Crystal record: Ag2CaSnCl6 (R3)

This crystal was modelled from Ag2PbSnCl6 (R3) by replacing Pb by Ca.

The DFT code relaxed the cell in r2SCAN, with the DFT code's soft PAW datasets, plane waves to 500 eV, Gaussian smearing of 0.02 eV. A copy was also relaxed with the hybrid HSE06 and PBEsol.

Computing times, on virtual CPUs of a shared AMD EPYC server
Method | k-points | One run
r2SCAN | 4×4×4 | 56 s on 1 CPU
PBEsol | 4×4×4 | 34 s on 1 CPU
r2SCAN+SOC | 4×4×4 | 1.7 min on 2 CPUs
PBE0 | 3×3×3 | 1.9 min on 1 CPU
HSE06 | 3×3×3 | 1.8 min on 1 CPU
One run is the wall time to compute the 10-atom cell from scratch, at fixed geometry with those k-points, plus any analysis of its bands, orbitals and charges, which differs between methods. Semilocal runs correct the energies, forces and stresses of PBE0 and HSE06 for a coarse k-mesh, and a single run's time leaves them out.

The HSE06 k-mesh is coarse, which can put its gap about 0.05 eV off.

The crystal is trigonal (R3). Its primitive cell in JSON:
{"lattice_angstrom": [[3.4964, 2.0187, 6.271], [-3.4964, 2.0187, 6.271], [0.0, -4.0373, 6.271]], "species": ["Cl", "Cl", "Cl", "Cl", "Cl", "Cl", "Ag", "Ag", "Sn", "Ca"], "fractional": [[0.6011, 0.8809, 0.2041], [0.8809, 0.2041, 0.6011], [0.2041, 0.6011, 0.8809], [0.0833, 0.7084, 0.3979], [0.7084, 0.3979, 0.0833], [0.3979, 0.0833, 0.7084], [0.9998, 0.9998, 0.9998], [0.4983, 0.4983, 0.4983], [0.2998, 0.2998, 0.2998], [0.8011, 0.8011, 0.8011]]}

Band gap (eV): r2SCAN gives 3.50, HSE06 gives 4.35, PBEsol gives 2.79
Formation energy (eV/atom): r2SCAN gives −1.395, HSE06 gives −1.308, PBEsol gives −1.212
Volume per atom (Å³): r2SCAN gives 26.56, HSE06 gives 27.24, PBEsol gives 25.50
Mean static permittivity: r2SCAN gives 13.9, PBEsol gives 13.3

In r2SCAN the valence edge is mainly Cl p and Ag d; the conduction edge is mainly Ag s.

At 0 K, r2SCAN finds no imaginary vibration at the zone centre.